Relaxed structures: CdS

In CdS, a fraction x of the Cd atoms was replaced by Hg. Every composition used one cell of 8 atoms with 4 of these sites, and the atoms and the lattice relaxed.

CdS (Fm-3m), relaxed in r2SCAN (VASP):
{"group": "Fm-3m", "cell": {"a": 5.46}, "sites": [["Cd", "4a", 0, 0, 0], ["S", "4b", 0, 0, 0.5]]}

CdS (Fm-3m), relaxed in WC (Quantum ESPRESSO):
{"group": "Fm-3m", "cell": {"a": 5.412}, "sites": [["Cd", "4a", 0, 0, 0], ["S", "4b", 0, 0, 0.5]]}

Cd3HgS4 (Pm-3m), unstable to distortion according to a learned potential, relaxed in r2SCAN (VASP):
{"group": "Pm-3m", "cell": {"a": 5.479}, "sites": [["Cd", "3c", 0, 0.5, 0.5], ["Hg", "1a", 0, 0, 0], ["S", "1b", 0.5, 0.5, 0.5], ["S", "3d", 0, 0, 0.5]]}

Cd3HgS4 (Pm-3m), unstable to distortion according to a learned potential, relaxed in PBEsol (VASP):
{"group": "Pm-3m", "cell": {"a": 5.421}, "sites": [["Cd", "3c", 0, 0.5, 0.5], ["Hg", "1a", 0, 0, 0], ["S", "1b", 0.5, 0.5, 0.5], ["S", "3d", 0, 0, 0.5]]}

Cd3HgS4 (Pm-3m), unstable to distortion according to a learned potential, relaxed in WC (Quantum ESPRESSO):
{"group": "Pm-3m", "cell": {"a": 5.427}, "sites": [["Cd", "3c", 0, 0.5, 0.5], ["Hg", "1a", 0, 0, 0], ["S", "1b", 0.5, 0.5, 0.5], ["S", "3d", 0, 0, 0.5]]}

Cd3HgS4 (Pm-3m), unstable to distortion according to a learned potential, relaxed in r2SCAN+rVV10 (VASP):
{"group": "Pm-3m", "cell": {"a": 5.458}, "sites": [["Cd", "3c", 0, 0.5, 0.5], ["Hg", "1a", 0, 0, 0], ["S", "1b", 0.5, 0.5, 0.5], ["S", "3d", 0, 0, 0.5]]}

CdHgS2 (P4/mmm), relaxed in r2SCAN (VASP):
{"group": "P4/mmm", "cell": {"a": 3.889, "c": 5.493}, "sites": [["Cd", "1d", 0.5, 0.5, 0.5], ["Hg", "1a", 0, 0, 0], ["S", "1b", 0, 0, 0.5], ["S", "1c", 0.5, 0.5, 0]]}

CdHgS2 (P4/mmm), relaxed in WC (Quantum ESPRESSO):
{"group": "P4/mmm", "cell": {"a": 3.858, "c": 5.413}, "sites": [["Cd", "1d", 0.5, 0.5, 0.5], ["Hg", "1a", 0, 0, 0], ["S", "1b", 0, 0, 0.5], ["S", "1c", 0.5, 0.5, 0]]}

CdHgS2 (P4/mmm), relaxed in r2SCAN+rVV10 (VASP):
{"group": "P4/mmm", "cell": {"a": 3.873, "c": 5.469}, "sites": [["Cd", "1d", 0.5, 0.5, 0.5], ["Hg", "1a", 0, 0, 0], ["S", "1b", 0, 0, 0.5], ["S", "1c", 0.5, 0.5, 0]]}

CdHg3S4 (Pm-3m), unstable to distortion according to a learned potential, relaxed in r2SCAN (VASP):
{"group": "Pm-3m", "cell": {"a": 5.514}, "sites": [["Cd", "1b", 0.5, 0.5, 0.5], ["Hg", "3d", 0, 0, 0.5], ["S", "1a", 0, 0, 0], ["S", "3c", 0, 0.5, 0.5]]}

CdHg3S4 (Pm-3m), unstable to distortion according to a learned potential, relaxed in PBEsol (VASP):
{"group": "Pm-3m", "cell": {"a": 5.451}, "sites": [["Cd", "1b", 0.5, 0.5, 0.5], ["Hg", "3d", 0, 0, 0.5], ["S", "1a", 0, 0, 0], ["S", "3c", 0, 0.5, 0.5]]}

CdHg3S4 (Pm-3m), unstable to distortion according to a learned potential, relaxed in WC (Quantum ESPRESSO):
{"group": "Pm-3m", "cell": {"a": 5.455}, "sites": [["Cd", "1b", 0.5, 0.5, 0.5], ["Hg", "3d", 0, 0, 0.5], ["S", "1a", 0, 0, 0], ["S", "3c", 0, 0.5, 0.5]]}

CdHg3S4 (Pm-3m), unstable to distortion according to a learned potential, relaxed in r2SCAN+rVV10 (VASP):
{"group": "Pm-3m", "cell": {"a": 5.49}, "sites": [["Cd", "1b", 0.5, 0.5, 0.5], ["Hg", "3d", 0, 0, 0.5], ["S", "1a", 0, 0, 0], ["S", "3c", 0, 0.5, 0.5]]}

HgS (Fm-3m), relaxed in WC (Quantum ESPRESSO):
{"group": "Fm-3m", "cell": {"a": 5.466}, "sites": [["Hg", "4a", 0, 0, 0], ["S", "4b", 0, 0, 0.5]]}

HgS (Fm-3m), relaxed in r2SCAN+rVV10 (VASP):
{"group": "Fm-3m", "cell": {"a": 5.503}, "sites": [["Hg", "4a", 0, 0, 0], ["S", "4b", 0, 0, 0.5]]}
